Relaxed structures: Cu3Sn

Films of Cu3Sn with (0001) faces were cut to different thicknesses. Each has the bulk's composition, and bare surfaces. The in-plane lattice was held at the bulk's, and all atoms relaxed.

The (0001) surface of Cu3Sn (P63/mmc), 4.2 Å film, relaxed in r2SCAN (VASP):
8
Lattice="5.5288 0 0 -2.7644 4.7881 0 0 0 15.1209" pbc="T T F"
Sn 0 3.192 6.326
Cu 1.338 0.773 6.562
Cu 4.19 0.773 6.562
Cu 2.764 3.243 6.562
Cu 0 1.546 8.558
Cu -1.426 4.015 8.558
Cu 1.426 4.015 8.558
Sn 2.764 1.596 8.795
